Relaxed structures: Ba5V5O14

Biaxial strain was applied to Ba5V5O14 in the (0001) plane. Positive strain is tensile. The atoms and the rest of the lattice relaxed, so that the only stress is the imposed one.

Ba5V5O14 (P-3m1), spin-polarized, relaxed in r2SCAN (VASP):
{"group": "P-3m1", "cell": {"a": 5.772, "c": 12.04}, "sites": [["Ba", "1a", 0, 0, 0], ["Ba", "2d", "1/3", "2/3", 0.2364], ["Ba", "2d", "1/3", "2/3", 0.5717], ["O", "2d", "1/3", "2/3", 0.0092], ["O", "6i", 0.1519, 0.3037, 0.3964], ["O", "6i", 0.1685, 0.337, 0.8132], ["V", "1b", 0, 0, 0.5], ["V", "2c", 0, 0, 0.2875], ["V", "2d", "1/3", "2/3", 0.8679]]}

Ba5V5O14 (P-3m1), spin-polarized, relaxed in PBEsol (Quantum ESPRESSO) (doubtful):
{"group": "P-3m1", "cell": {"a": 5.738, "c": 11.831}, "sites": [["Ba", "1a", 0, 0, 0], ["Ba", "2d", "1/3", "2/3", 0.2342], ["Ba", "2d", "1/3", "2/3", 0.5741], ["O", "2d", "1/3", "2/3", 0.0089], ["O", "6i", 0.1534, 0.3068, 0.3989], ["O", "6i", 0.1671, 0.3343, 0.8082], ["V", "1b", 0, 0, 0.5], ["V", "2c", 0, 0, 0.2924], ["V", "2d", "1/3", "2/3", 0.8649]]}

Ba5V5O14 (P-3m1), +0.5% biaxial strain in the (0001) plane, spin-polarized, relaxed in r2SCAN (VASP):
{"group": "P-3m1", "cell": {"a": 5.803, "c": 12.012}, "sites": [["Ba", "1a", 0, 0, 0], ["Ba", "2d", "1/3", "2/3", 0.2366], ["Ba", "2d", "1/3", "2/3", 0.5711], ["O", "2d", "1/3", "2/3", 0.0091], ["O", "6i", 0.1514, 0.3029, 0.3962], ["O", "6i", 0.1689, 0.3377, 0.8135], ["V", "1b", 0, 0, 0.5], ["V", "2c", 0, 0, 0.287], ["V", "2d", "1/3", "2/3", 0.8675]]}

Ba5V5O14 (P-3m1), +0.5% biaxial strain in the (0001) plane, spin-polarized, relaxed in PBEsol (Quantum ESPRESSO) (doubtful):
{"group": "P-3m1", "cell": {"a": 5.768, "c": 11.794}, "sites": [["Ba", "1a", 0, 0, 0], ["Ba", "2d", "1/3", "2/3", 0.2342], ["Ba", "2d", "1/3", "2/3", 0.5736], ["O", "2d", "1/3", "2/3", 0.0088], ["O", "6i", 0.153, 0.306, 0.3987], ["O", "6i", 0.1674, 0.3348, 0.8082], ["V", "1b", 0, 0, 0.5], ["V", "2c", 0, 0, 0.292], ["V", "2d", "1/3", "2/3", 0.8644]]}

Ba5V5O14 (P-3m1), +1% biaxial strain in the (0001) plane, spin-polarized, relaxed in r2SCAN (VASP):
{"group": "P-3m1", "cell": {"a": 5.832, "c": 11.98}, "sites": [["Ba", "1a", 0, 0, 0], ["Ba", "2d", "1/3", "2/3", 0.2368], ["Ba", "2d", "1/3", "2/3", 0.5708], ["O", "2d", "1/3", "2/3", 0.0092], ["O", "6i", 0.151, 0.3021, 0.3961], ["O", "6i", 0.1693, 0.3386, 0.8136], ["V", "1b", 0, 0, 0.5], ["V", "2c", 0, 0, 0.2867], ["V", "2d", "1/3", "2/3", 0.8673]]}

Ba5V5O14 (P-3m1), +1% biaxial strain in the (0001) plane, spin-polarized, relaxed in PBEsol (Quantum ESPRESSO) (doubtful):
{"group": "P-3m1", "cell": {"a": 5.796, "c": 11.76}, "sites": [["Ba", "1a", 0, 0, 0], ["Ba", "2d", "1/3", "2/3", 0.2344], ["Ba", "2d", "1/3", "2/3", 0.5733], ["O", "2d", "1/3", "2/3", 0.0088], ["O", "6i", 0.1526, 0.3052, 0.3986], ["O", "6i", 0.1678, 0.3355, 0.8083], ["V", "1b", 0, 0, 0.5], ["V", "2c", 0, 0, 0.2917], ["V", "2d", "1/3", "2/3", 0.8641]]}

Ba5V5O14 (P-3m1), +1.5% biaxial strain in the (0001) plane, spin-polarized, relaxed in r2SCAN (VASP):
{"group": "P-3m1", "cell": {"a": 5.861, "c": 11.949}, "sites": [["Ba", "1a", 0, 0, 0], ["Ba", "2d", "1/3", "2/3", 0.237], ["Ba", "2d", "1/3", "2/3", 0.5704], ["O", "2d", "1/3", "2/3", 0.0093], ["O", "6i", 0.1506, 0.3013, 0.396], ["O", "6i", 0.1698, 0.3395, 0.8138], ["V", "1b", 0, 0, 0.5], ["V", "2c", 0, 0, 0.2863], ["V", "2d", "1/3", "2/3", 0.8671]]}

Ba5V5O14 (P-3m1), +1.5% biaxial strain in the (0001) plane, spin-polarized, relaxed in PBEsol (Quantum ESPRESSO) (doubtful):
{"group": "P-3m1", "cell": {"a": 5.825, "c": 11.727}, "sites": [["Ba", "1a", 0, 0, 0], ["Ba", "2d", "1/3", "2/3", 0.2346], ["Ba", "2d", "1/3", "2/3", 0.5729], ["O", "2d", "1/3", "2/3", 0.0089], ["O", "6i", 0.1522, 0.3043, 0.3985], ["O", "6i", 0.1681, 0.3363, 0.8084], ["V", "1b", 0, 0, 0.5], ["V", "2c", 0, 0, 0.2913], ["V", "2d", "1/3", "2/3", 0.8639]]}

Ba5V5O14 (P-3m1), +1.5% biaxial strain in the (0001) plane, other dimensions held, spin-polarized, relaxed in r2SCAN (VASP):
{"group": "P-3m1", "cell": {"a": 5.861, "c": 12.045}, "sites": [["Ba", "1a", 0, 0, 0], ["Ba", "2d", "1/3", "2/3", 0.2375], ["Ba", "2d", "1/3", "2/3", 0.5699], ["O", "2d", "1/3", "2/3", 0.0077], ["O", "6i", 0.1506, 0.3011, 0.3963], ["O", "6i", 0.1698, 0.3395, 0.8135], ["V", "1b", 0, 0, 0.5], ["V", "2c", 0, 0, 0.2871], ["V", "2d", "1/3", "2/3", 0.8666]]}

Ba5V5O14 (P-3m1), +1.5% biaxial strain in the (0001) plane, other dimensions held, spin-polarized, relaxed in PBEsol (Quantum ESPRESSO) (doubtful):
{"group": "P-3m1", "cell": {"a": 5.825, "c": 11.83}, "sites": [["Ba", "1a", 0, 0, 0], ["Ba", "2d", "1/3", "2/3", 0.2349], ["Ba", "2d", "1/3", "2/3", 0.5725], ["O", "2d", "1/3", "2/3", 0.0075], ["O", "6i", 0.152, 0.304, 0.3988], ["O", "6i", 0.1682, 0.3365, 0.8082], ["V", "1b", 0, 0, 0.5], ["V", "2c", 0, 0, 0.292], ["V", "2d", "1/3", "2/3", 0.8635]]}
